Relaxed structures: CsPbCl3

Superlattices of CsPbCl3 and CsPbBr3 were built with (111) interfaces. Each has n planes of Cl and then n of Br, and n was varied. Each stands free: its atoms and lattice relaxed, so the two kinds of layer share one in-plane lattice. The two pure crystals are given unstrained, in the same structure.

Cs2Pb2Br3Cl3 (R-3m), 2 + 2 superlattice, unstable to distortion according to a learned potential, relaxed in PBEsol (GPAW):
{"group": "R-3m", "cell": {"a": 8.112, "c": 39.771}, "sites": [["Br", "18h", 0.0015, 0.5008, 0.3769], ["Cl", "18h", 0.0006, 0.5003, 0.8725], ["Cs", "6c", 0, 0, 0.1269], ["Cs", "6c", 0, 0, 0.375], ["Pb", "3a", 0, 0, 0], ["Pb", "3b", 0, 0, 0.5], ["Pb", "6c", 0, 0, 0.2448]]}
